Relaxed structures: NbRu2Al

The amount of Bi in NbRu2Al was varied, by putting it in place of one Nb atom in cells of 32 and 16 atoms. In each cell the atoms and the lattice relaxed.

NbRu2Al (Fm-3m), relaxed in SG4 (VASP):
{"group": "Fm-3m", "cell": {"a": 6.123}, "sites": [["Al", "4b", 0, 0, 0.5], ["Nb", "4a", 0, 0, 0], ["Ru", "8c", 0.25, 0.25, 0.25]]}

NbRu2Al (Fm-3m), relaxed in WC (Quantum ESPRESSO):
{"group": "Fm-3m", "cell": {"a": 6.135}, "sites": [["Al", "4b", 0, 0, 0.5], ["Nb", "4a", 0, 0, 0], ["Ru", "8c", 0.25, 0.25, 0.25]]}

Bi substituting for Nb in NbRu2Al (Fm-3m), 12.5% Bi, relaxed in r2SCAN (our DFT code):
{"group": "Fm-3m", "cell": {"a": 12.348}, "sites": [["Al", "8c", 0.25, 0.25, 0.25], ["Al", "24e", 0, 0, 0.2544], ["Bi", "4a", 0, 0, 0], ["Nb", "4b", 0, 0, 0.5], ["Nb", "24d", 0, 0.25, 0.25], ["Ru", "32f", 0.1247, 0.1247, 0.3753], ["Ru", "32f", 0.1263, 0.1263, 0.1263]]}

Bi substituting for Nb in NbRu2Al (Fm-3m), 12.5% Bi, relaxed in PBEsol (our DFT code):
{"group": "Fm-3m", "cell": {"a": 12.293}, "sites": [["Al", "8c", 0.25, 0.25, 0.25], ["Al", "24e", 0, 0, 0.2545], ["Bi", "4a", 0, 0, 0], ["Nb", "4b", 0, 0, 0.5], ["Nb", "24d", 0, 0.25, 0.25], ["Ru", "32f", 0.1248, 0.1248, 0.3752], ["Ru", "32f", 0.1264, 0.1264, 0.1264]]}

Bi substituting for Nb in NbRu2Al (Fm-3m), 12.5% Bi, relaxed in SG4 (VASP):
{"group": "Fm-3m", "cell": {"a": 12.288}, "sites": [["Al", "8c", 0.25, 0.25, 0.25], ["Al", "24e", 0, 0, 0.2544], ["Bi", "4a", 0, 0, 0], ["Nb", "4b", 0, 0, 0.5], ["Nb", "24d", 0, 0.25, 0.25], ["Ru", "32f", 0.1248, 0.1248, 0.3752], ["Ru", "32f", 0.1263, 0.1263, 0.1263]]}

Bi substituting for Nb in NbRu2Al (Fm-3m), 12.5% Bi, relaxed in r2SCAN+SOC (our DFT code):
{"group": "Fm-3m", "cell": {"a": 12.349}, "sites": [["Al", "8c", 0.25, 0.25, 0.25], ["Al", "24e", 0, 0, 0.2545], ["Bi", "4a", 0, 0, 0], ["Nb", "4b", 0, 0, 0.5], ["Nb", "24d", 0, 0.25, 0.25], ["Ru", "32f", 0.1247, 0.1247, 0.3753], ["Ru", "32f", 0.1263, 0.1263, 0.1263]]}

Bi substituting for Nb in NbRu2Al (Fm-3m), 12.5% Bi, relaxed in HSE06 (our DFT code):
{"group": "Fm-3m", "cell": {"a": 12.287}, "sites": [["Al", "8c", 0.25, 0.25, 0.25], ["Al", "24e", 0, 0, 0.2543], ["Bi", "4a", 0, 0, 0], ["Nb", "4b", 0, 0, 0.5], ["Nb", "24d", 0, 0.25, 0.25], ["Ru", "32f", 0.1247, 0.1247, 0.3753], ["Ru", "32f", 0.1263, 0.1263, 0.1263]]}

Bi substituting for Nb in NbRu2Al (Fm-3m), 25% Bi, relaxed in r2SCAN (our DFT code):
{"group": "Pm-3m", "cell": {"a": 6.191}, "sites": [["Al", "1b", 0.5, 0.5, 0.5], ["Al", "3d", 0, 0, 0.5], ["Bi", "1a", 0, 0, 0], ["Nb", "3c", 0, 0.5, 0.5], ["Ru", "8g", 0.2522, 0.2522, 0.2522]]}

Bi substituting for Nb in NbRu2Al (Fm-3m), 25% Bi, relaxed in PBEsol (our DFT code):
{"group": "Pm-3m", "cell": {"a": 6.164}, "sites": [["Al", "1b", 0.5, 0.5, 0.5], ["Al", "3d", 0, 0, 0.5], ["Bi", "1a", 0, 0, 0], ["Nb", "3c", 0, 0.5, 0.5], ["Ru", "8g", 0.2522, 0.2522, 0.2522]]}

Bi substituting for Nb in NbRu2Al (Fm-3m), 25% Bi, relaxed in SG4 (VASP):
{"group": "Pm-3m", "cell": {"a": 6.162}, "sites": [["Al", "1b", 0.5, 0.5, 0.5], ["Al", "3d", 0, 0, 0.5], ["Bi", "1a", 0, 0, 0], ["Nb", "3c", 0, 0.5, 0.5], ["Ru", "8g", 0.2522, 0.2522, 0.2522]]}

Bi substituting for Nb in NbRu2Al (Fm-3m), 25% Bi, relaxed in WC (Quantum ESPRESSO):
{"group": "Pm-3m", "cell": {"a": 6.175}, "sites": [["Al", "1b", 0.5, 0.5, 0.5], ["Al", "3d", 0, 0, 0.5], ["Bi", "1a", 0, 0, 0], ["Nb", "3c", 0, 0.5, 0.5], ["Ru", "8g", 0.2523, 0.2523, 0.2523]]}

Bi substituting for Nb in NbRu2Al (Fm-3m), 25% Bi, relaxed in r2SCAN+SOC (our DFT code):
{"group": "Pm-3m", "cell": {"a": 6.191}, "sites": [["Al", "1b", 0.5, 0.5, 0.5], ["Al", "3d", 0, 0, 0.5], ["Bi", "1a", 0, 0, 0], ["Nb", "3c", 0, 0.5, 0.5], ["Ru", "8g", 0.2521, 0.2521, 0.2521]]}

Bi substituting for Nb in NbRu2Al (Fm-3m), 25% Bi, relaxed in HISS (our DFT code):
{"group": "Pm-3m", "cell": {"a": 6.139}, "sites": [["Al", "1b", 0.5, 0.5, 0.5], ["Al", "3d", 0, 0, 0.5], ["Bi", "1a", 0, 0, 0], ["Nb", "3c", 0, 0.5, 0.5], ["Ru", "8g", 0.2521, 0.2521, 0.2521]]}

Bi substituting for Nb in NbRu2Al (Fm-3m), 25% Bi, relaxed in HSE06 (our DFT code):
{"group": "Pm-3m", "cell": {"a": 6.159}, "sites": [["Al", "1b", 0.5, 0.5, 0.5], ["Al", "3d", 0, 0, 0.5], ["Bi", "1a", 0, 0, 0], ["Nb", "3c", 0, 0.5, 0.5], ["Ru", "8g", 0.2521, 0.2521, 0.2521]]}
